Monoclinic LuAlBr6 from first principles

LuAlBr6 was built from YAlCl6 (C2) by replacing Y by Lu, then replacing Cl by Br.

How was it computed?
We optimised the atoms and lattice with plane-wave HSE06+D3 in VASP, keeping the symmetry. For comparison we relaxed it with r2SCAN+D3(BJ) (our DFT code) and r2SCAN+D3(BJ)-ATM+SOC (our DFT code).

Computing times, on virtual CPUs of a shared AMD EPYC server
Method | k-points | One run
HSE06+D3 (VASP) | 2×2×2 | not given
r2SCAN+D3(BJ) (our DFT code) | 5×5×4 | 69 s on 1 CPU
r2SCAN+D3(BJ)-ATM+SOC (our DFT code) | 5×5×4 | 52 s on 2 CPUs
r2SCAN0 (VASP) | 3×3×2 | not given
HSE06+BSE (VASP) | 5×5×5 | not given
One run is the wall time to compute the 8-atom cell from scratch, at fixed geometry with those k-points, plus any analysis of its bands, orbitals and charges, which differs between methods. Semilocal runs correct the energies, forces and stresses of HSE06+D3 (VASP) for a coarse k-mesh, and a single run's time leaves them out. The time of a method with +BSE in its name includes its semilocal bands and screening, but not the run whose gap it borrows.

The formation energy's elemental references include the Br2 molecule. HSE06+D3 (VASP): In tests on layered crystals, this functional mostly had a layer's own lattice within 1%, but put the layers 2 to 3% too far apart. The HSE06+D3 k-mesh is coarse, which can put its gap about 0.1 eV off.

Where are the atoms?
The crystal is monoclinic (C2). Its primitive cell in POSCAR format:
LuAlBr6
1.0
3.3597 -5.8201 0.0153
3.3597 5.8201 0.0153
-2.2351 0 6.4752
Al Br Lu
1 6 1
Direct
0.668 0.332 0
0.0392 0.3974 0.2313
0.6026 0.9608 0.7687
0.8912 0.5636 0.7735
0.4364 0.1088 0.2265
0.7516 0.7134 0.2294
0.2866 0.2484 0.7706
0.0006 0.9994 0

Lu has 6 Br at 2.75 Å; Al has 6 Br at 2.50 to 2.52 Å.

What does the calculation predict?
Method | Band gap (eV) | Formation energy (eV/atom) | Volume per atom (Å³) | Harmonic-mean hole mass (m_e)
HSE06+D3 | 4.72 | n/a | 31.70 | n/a
r2SCAN+D3(BJ) | 4.03 | −1.856 | 30.14 | 1.32
r2SCAN+D3(BJ)-ATM+SOC | 3.97 | −1.848 | 30.38 | n/a

In HSE06+D3 the valence edge is mainly Br p.

What is known of its stability?
At 0 K, HSE06+D3 finds no imaginary vibration at the zone centre.